Orthorhombic Cd3CoS4 from first principles

Cd3CoS4 was derived from Cd3MnS4 (Amm2; itself made from CdS by substitution) by replacing Mn by Co.

Method
Structure relaxed by PBE in the program VASP. Relaxed separately: the machine-learned potential PET-OMat-S.

Computing times, on virtual CPUs of a shared server
Method | k-points | One run
PBE (VASP) | 9×5×5 | 4.5 min on 2 CPUs
PET-OMat-S | n/a | under 1 s on 1 CPU
One run is the wall time to compute the 8-atom cell from scratch, at fixed geometry with those k-points, plus any analysis of its bands, orbitals and charges, which differs between methods.

The formation energy's elemental references include the S8 molecule. The spins were started parallel, and another order may lie lower.

Structure
The crystal is orthorhombic (Amm2). Its primitive cell in POSCAR format:
Cd3CoS4
1.0
4.0668 0 0
0 4.086 5.7864
0 -4.086 5.7864
S Co Cd
4 1 3
Direct
0.5 0.3743 0.3743
0 0.347 0.8839
0 0.8839 0.347
0.5 0.8915 0.8915
0 0.0004 0.0004
0.5 0.9959 0.5047
0.5 0.5047 0.9959
0 0.5023 0.5023

Cd has 4 S at 2.52 to 2.59 Å; Co has 4 S at 2.31 to 2.39 Å.

Stability
At 0 K, PET-OMat-S finds no imaginary vibration in a supercell of 16 atoms.

Properties
Property | PBE | PET-OMat-S
Band gap (eV) | 0.33 | n/a
Formation energy (eV/atom) | −0.460 | −0.471
Spin moment per atom (μB) | 0.38 | n/a
Volume per atom (Å³) | 24.04 | 24.02
Bulk modulus (GPa) | n/a | 57

In PBE the valence edge is mainly Co d; the conduction edge is mainly Co d. Local-orbital PBEsol in the program SIESTA disagrees on the band gap, giving 0.00 eV.